Relaxed structures: Cu4NiAl5

In Cu4NiAl5, every Ni atom was replaced by Ru, Ag or Pt. Each began in the structure of Cu4NiAl5, and the atoms and the lattice relaxed within its symmetry.

Cu4NiAl5 (P4/mmm), relaxed in PBEsol (our DFT code):
{"group": "P4/mmm", "cell": {"a": 2.947, "c": 14.525}, "sites": [["Al", "1d", 0.5, 0.5, 0.5], ["Al", "2h", 0.5, 0.5, 0.0939], ["Al", "2h", 0.5, 0.5, 0.2973], ["Cu", "2g", 0, 0, 0.1972], ["Cu", "2g", 0, 0, 0.3991], ["Ni", "1a", 0, 0, 0]]}

Cu4NiAl5 (P4/mmm), relaxed in AM05 (VASP):
{"group": "P4/mmm", "cell": {"a": 2.95, "c": 14.508}, "sites": [["Al", "1d", 0.5, 0.5, 0.5], ["Al", "2h", 0.5, 0.5, 0.094], ["Al", "2h", 0.5, 0.5, 0.2973], ["Cu", "2g", 0, 0, 0.1972], ["Cu", "2g", 0, 0, 0.3992], ["Ni", "1a", 0, 0, 0]]}

Cu4NiAl5 (P4/mmm), relaxed in SOGGA11 (VASP):
{"group": "P4/mmm", "cell": {"a": 3.053, "c": 14.683}, "sites": [["Al", "1d", 0.5, 0.5, 0.5], ["Al", "2h", 0.5, 0.5, 0.0939], ["Al", "2h", 0.5, 0.5, 0.2975], ["Cu", "2g", 0, 0, 0.1977], ["Cu", "2g", 0, 0, 0.3995], ["Ni", "1a", 0, 0, 0]]}

Cu4RuAl5 (P4/mmm), unstable to distortion according to a learned potential, relaxed in PBEsol (our DFT code):
{"group": "P4/mmm", "cell": {"a": 3.023, "c": 14.207}, "sites": [["Al", "1d", 0.5, 0.5, 0.5], ["Al", "2h", 0.5, 0.5, 0.0968], ["Al", "2h", 0.5, 0.5, 0.2996], ["Cu", "2g", 0, 0, 0.2014], ["Cu", "2g", 0, 0, 0.4021], ["Ru", "1a", 0, 0, 0]]}

Cu4RuAl5 (P4/mmm), unstable to distortion according to a learned potential, relaxed in AM05 (VASP):
{"group": "P4/mmm", "cell": {"a": 3.02, "c": 14.241}, "sites": [["Al", "1d", 0.5, 0.5, 0.5], ["Al", "2h", 0.5, 0.5, 0.0966], ["Al", "2h", 0.5, 0.5, 0.2995], ["Cu", "2g", 0, 0, 0.201], ["Cu", "2g", 0, 0, 0.4019], ["Ru", "1a", 0, 0, 0]]}

Cu4RuAl5 (P4/mmm), unstable to distortion according to a learned potential, relaxed in SOGGA11 (VASP):
{"group": "P4/mmm", "cell": {"a": 3.082, "c": 14.574}, "sites": [["Al", "1d", 0.5, 0.5, 0.5], ["Al", "2h", 0.5, 0.5, 0.0935], ["Al", "2h", 0.5, 0.5, 0.2982], ["Cu", "2g", 0, 0, 0.1998], ["Cu", "2g", 0, 0, 0.4013], ["Ru", "1a", 0, 0, 0]]}

Cu4AgAl5 (P4/mmm), relaxed in PBEsol (our DFT code):
{"group": "P4/mmm", "cell": {"a": 2.804, "c": 17.375}, "sites": [["Ag", "1a", 0, 0, 0], ["Al", "1d", 0.5, 0.5, 0.5], ["Al", "2h", 0.5, 0.5, 0.1183], ["Al", "2h", 0.5, 0.5, 0.309], ["Cu", "2g", 0, 0, 0.2133], ["Cu", "2g", 0, 0, 0.405]]}

Cu4AgAl5 (P4/mmm), relaxed in AM05 (VASP):
{"group": "P4/mmm", "cell": {"a": 2.83, "c": 17.047}, "sites": [["Ag", "1a", 0, 0, 0], ["Al", "1d", 0.5, 0.5, 0.5], ["Al", "2h", 0.5, 0.5, 0.1182], ["Al", "2h", 0.5, 0.5, 0.3099], ["Cu", "2g", 0, 0, 0.2142], ["Cu", "2g", 0, 0, 0.4056]]}

Cu4AgAl5 (P4/mmm), relaxed in SOGGA11 (VASP):
{"group": "P4/mmm", "cell": {"a": 2.842, "c": 18.418}, "sites": [["Ag", "1a", 0, 0, 0], ["Al", "1d", 0.5, 0.5, 0.5], ["Al", "2h", 0.5, 0.5, 0.1177], ["Al", "2h", 0.5, 0.5, 0.3079], ["Cu", "2g", 0, 0, 0.2118], ["Cu", "2g", 0, 0, 0.4042]]}

Cu4PtAl5 (P4/mmm), unstable to distortion according to a learned potential, relaxed in PBEsol (our DFT code):
{"group": "P4/mmm", "cell": {"a": 3.1, "c": 13.847}, "sites": [["Al", "1d", 0.5, 0.5, 0.5], ["Al", "2h", 0.5, 0.5, 0.1045], ["Al", "2h", 0.5, 0.5, 0.3022], ["Cu", "2g", 0, 0, 0.2061], ["Cu", "2g", 0, 0, 0.4023], ["Pt", "1a", 0, 0, 0]]}

Cu4PtAl5 (P4/mmm), unstable to distortion according to a learned potential, relaxed in AM05 (VASP):
{"group": "P4/mmm", "cell": {"a": 3.095, "c": 13.881}, "sites": [["Al", "1d", 0.5, 0.5, 0.5], ["Al", "2h", 0.5, 0.5, 0.1042], ["Al", "2h", 0.5, 0.5, 0.302], ["Cu", "2g", 0, 0, 0.2056], ["Cu", "2g", 0, 0, 0.4021], ["Pt", "1a", 0, 0, 0]]}

Cu4PtAl5 (P4/mmm), unstable to distortion according to a learned potential, relaxed in SOGGA11 (VASP):
{"group": "P4/mmm", "cell": {"a": 3.186, "c": 14.013}, "sites": [["Al", "1d", 0.5, 0.5, 0.5], ["Al", "2h", 0.5, 0.5, 0.1], ["Al", "2h", 0.5, 0.5, 0.2998], ["Cu", "2g", 0, 0, 0.2033], ["Cu", "2g", 0, 0, 0.4012], ["Pt", "1a", 0, 0, 0]]}

Cu4PtAl5 (P4/mmm), unstable to distortion according to a learned potential, relaxed in r2SCAN (our DFT code):
{"group": "P4/mmm", "cell": {"a": 3.094, "c": 13.934}, "sites": [["Al", "1d", 0.5, 0.5, 0.5], ["Al", "2h", 0.5, 0.5, 0.1044], ["Al", "2h", 0.5, 0.5, 0.3023], ["Cu", "2g", 0, 0, 0.2062], ["Cu", "2g", 0, 0, 0.4024], ["Pt", "1a", 0, 0, 0]]}

Cu4PtAl5 (P4/mmm), unstable to distortion according to a learned potential, relaxed in HSE06 (our DFT code):
{"group": "P4/mmm", "cell": {"a": 3.131, "c": 13.919}, "sites": [["Al", "1d", 0.5, 0.5, 0.5], ["Al", "2h", 0.5, 0.5, 0.1024], ["Al", "2h", 0.5, 0.5, 0.3019], ["Cu", "2g", 0, 0, 0.2051], ["Cu", "2g", 0, 0, 0.4025], ["Pt", "1a", 0, 0, 0]]}

Cu4AgAl5 (P4/mmm), held on the lattice of Cu4NiAl5, relaxed in PBEsol (our DFT code):
{"group": "P4/mmm", "cell": {"a": 2.947, "c": 14.523}, "sites": [["Ag", "1a", 0, 0, 0], ["Al", "1d", 0.5, 0.5, 0.5], ["Al", "2h", 0.5, 0.5, 0.1164], ["Al", "2h", 0.5, 0.5, 0.3083], ["Cu", "2g", 0, 0, 0.213], ["Cu", "2g", 0, 0, 0.4034]]}

Cu4AgAl5 (P4/mmm), held on the lattice of Cu4NiAl5, relaxed in AM05 (VASP):
{"group": "P4/mmm", "cell": {"a": 2.95, "c": 14.511}, "sites": [["Ag", "1a", 0, 0, 0], ["Al", "1d", 0.5, 0.5, 0.5], ["Al", "2h", 0.5, 0.5, 0.1159], ["Al", "2h", 0.5, 0.5, 0.308], ["Cu", "2g", 0, 0, 0.2125], ["Cu", "2g", 0, 0, 0.4033]]}

Cu4AgAl5 (P4/mmm), held on the lattice of Cu4NiAl5, relaxed in SOGGA11 (VASP):
{"group": "P4/mmm", "cell": {"a": 3.053, "c": 14.682}, "sites": [["Ag", "1a", 0, 0, 0], ["Al", "1d", 0.5, 0.5, 0.5], ["Al", "2h", 0.5, 0.5, 0.1143], ["Al", "2h", 0.5, 0.5, 0.3074], ["Cu", "2g", 0, 0, 0.2111], ["Cu", "2g", 0, 0, 0.4034]]}

Cu4AgAl5 (P4/mmm), held on the lattice of Cu4NiAl5, relaxed in r2SCAN (our DFT code):
{"group": "P4/mmm", "cell": {"a": 2.945, "c": 14.566}, "sites": [["Ag", "1a", 0, 0, 0], ["Al", "1d", 0.5, 0.5, 0.5], ["Al", "2h", 0.5, 0.5, 0.117], ["Al", "2h", 0.5, 0.5, 0.3086], ["Cu", "2g", 0, 0, 0.2134], ["Cu", "2g", 0, 0, 0.4034]]}
